Relaxed structures: MgAg3Zn3

Films of MgAg3Zn3 were cut with (0001) or (10-10) faces. Each has the bulk's composition, and bare surfaces. Indices refer to the conventional cell of the ordered crystal (P63/m). The in-plane lattice was held at the bulk's, and all atoms relaxed.

MgAg3Zn3 (P63/m), relaxed in PBEsol:
{"group": "P6_3/m", "cell": {"a": 7.528, "c": 4.46}, "sites": [["Ag", "6h", 0.0895, 0.6326, 0.75], ["Mg", "2c", "1/3", "2/3", 0.25], ["Zn", "6h", 0.0349, 0.8096, 0.25]]}

MgAg3Zn3 (P63/m), relaxed in r2SCAN+D4:
{"group": "P6_3/m", "cell": {"a": 7.557, "c": 4.464}, "sites": [["Ag", "6h", 0.0893, 0.6329, 0.75], ["Mg", "2c", "1/3", "2/3", 0.25], ["Zn", "6h", 0.0352, 0.8106, 0.25]]}

The (0001) surface of MgAg3Zn3 (P63/m), 9.0 Å film, relaxed in r2SCAN:
28
Lattice="7.5954 0 0 -3.7977 6.5778 0 0 0 19.7248" pbc="T T F"
Mg 0 4.385 6.256
Ag 3.141 0.593 6.434
Zn 0.573 1.474 6.442
Ag 5.511 2.424 6.434
Ag 2.741 3.561 6.434
Zn -2.808 5.344 6.442
Zn 2.234 6.337 6.442
Zn 1.571 0.26 8.742
Zn 6.585 1.231 8.742
Mg 3.798 2.193 8.688
Ag 1.032 3.034 8.721
Ag -1.686 4.167 8.721
Zn 3.237 5.088 8.742
Ag 0.654 5.955 8.721
Ag 3.144 0.623 11.003
Zn 0.561 1.49 10.983
Ag 5.484 2.411 11.003
Ag 2.765 3.543 11.003
Mg 0 4.385 11.037
Zn -2.787 5.347 10.983
Zn 2.227 6.318 10.983
Zn 1.563 0.241 13.283
Zn 6.605 1.234 13.283
Ag 1.057 3.017 13.29
Ag -1.713 4.154 13.29
Zn 3.224 5.104 13.283
Ag 0.656 5.985 13.29
Mg 3.798 2.193 13.469

The (0001) surface of MgAg3Zn3 (P63/m), 9.0 Å film, relaxed in PBEsol:
28
Lattice="7.5283 0 0 -3.7642 6.5197 0 0 0 19.7248" pbc="T T F"
Mg 0 4.346 6.286
Ag 3.117 0.595 6.456
Zn 0.574 1.464 6.456
Ag 5.455 2.402 6.456
Ag 2.721 3.523 6.456
Zn -2.783 5.29 6.456
Zn 2.209 6.285 6.456
Zn 1.566 0.251 8.745
Zn 6.528 1.231 8.745
Mg 3.764 2.173 8.702
Ag 1.028 3.01 8.724
Ag -1.672 4.125 8.724
Zn 3.198 5.038 8.745
Ag 0.644 5.905 8.724
Ag 3.12 0.615 11.001
Zn 0.566 1.482 10.979
Ag 5.436 2.395 11.001
Ag 2.736 3.51 11.001
Mg 0 4.346 11.023
Zn -2.763 5.289 10.979
Zn 2.198 6.269 10.979
Zn 1.555 0.235 13.268
Zn 6.548 1.229 13.268
Ag 1.043 2.996 13.269
Ag -1.691 4.118 13.269
Zn 3.19 5.056 13.268
Ag 0.648 5.925 13.269
Mg 3.764 2.173 13.439

The (0001) surface of MgAg3Zn3 (P63/m), 9.0 Å film, relaxed in r2SCAN+D4:
28
Lattice="7.5565 0 0 -3.7783 6.5442 0 0 0 19.7248" pbc="T T F"
Mg 0 4.363 6.254
Ag 3.129 0.588 6.438
Zn 0.571 1.468 6.442
Ag 5.483 2.416 6.438
Ag 2.723 3.54 6.438
Zn -2.792 5.315 6.442
Zn 2.221 6.304 6.442
Zn 1.562 0.261 8.742
Zn 6.55 1.222 8.742
Mg 3.778 2.181 8.688
Ag 1.026 3.019 8.725
Ag -1.677 4.146 8.725
Zn 3.223 5.061 8.742
Ag 0.651 5.924 8.725
Ag 3.128 0.621 11
Zn 0.555 1.483 10.983
Ag 5.455 2.398 11
Ag 2.752 3.525 11
Mg 0 4.363 11.037
Zn -2.772 5.322 10.983
Zn 2.216 6.284 10.983
Zn 1.557 0.24 13.283
Zn 6.57 1.229 13.283
Ag 1.055 3.004 13.286
Ag -1.704 4.128 13.286
Zn 3.207 5.076 13.283
Ag 0.649 5.956 13.286
Mg 3.778 2.181 13.471

The (10-10) surface of MgAg3Zn3 (P63/m), 13.0 Å film, relaxed in r2SCAN:
28
Lattice="7.5954 0 0 0 4.4773 0 0 0 25.5419" pbc="T T F"
Zn 1.586 3.358 6.632
Ag 2.996 1.119 6.79
Zn 0.463 1.119 7.382
Zn 6.81 3.358 7.777
Mg 3.955 3.358 8.111
Ag 5.546 1.119 8.439
Ag 1.294 3.358 9.414
Ag 2.947 1.119 9.743
Ag 5.849 3.358 10.363
Mg 0.006 1.119 10.455
Zn 3.283 3.358 11.306
Zn 4.845 1.119 11.596
Ag 0.638 3.358 12.205
Zn 2.168 1.119 12.473
Zn 5.427 3.358 13.069
Ag 6.958 1.119 13.337
Zn 2.75 3.358 13.946
Zn 4.312 1.119 14.236
Mg 7.59 3.358 15.087
Ag 1.747 1.119 15.179
Ag 4.648 3.358 15.799
Ag 6.301 1.119 16.128
Ag 2.049 3.358 17.103
Mg 3.64 1.119 17.431
Zn 0.786 1.119 17.765
Zn 7.132 3.358 18.16
Ag 4.599 3.358 18.752
Zn 6.009 1.119 18.91

The (10-10) surface of MgAg3Zn3 (P63/m), 13.0 Å film, relaxed in PBEsol:
28
Lattice="7.5283 0 0 0 4.4593 0 0 0 25.5419" pbc="T T F"
Zn 1.591 3.345 6.666
Ag 3.009 1.115 6.832
Zn 0.525 1.115 7.557
Zn 6.722 3.345 7.774
Mg 3.902 3.345 8.191
Ag 5.498 1.115 8.501
Ag 1.236 3.345 9.427
Ag 2.872 1.115 9.76
Ag 5.807 3.345 10.381
Mg 0.008 1.115 10.512
Zn 3.238 3.345 11.302
Zn 4.789 1.115 11.573
Ag 0.642 3.345 12.216
Zn 2.155 1.115 12.492
Zn 5.373 3.345 13.05
Ag 6.886 1.115 13.326
Zn 2.74 3.345 13.969
Zn 4.291 1.115 14.24
Mg 7.521 3.345 15.03
Ag 1.721 1.115 15.161
Ag 4.656 3.345 15.782
Ag 6.292 1.115 16.115
Ag 2.03 3.345 17.041
Mg 3.627 1.115 17.351
Zn 0.806 1.115 17.768
Zn 7.003 3.345 17.985
Ag 4.52 3.345 18.71
Zn 5.937 1.115 18.876
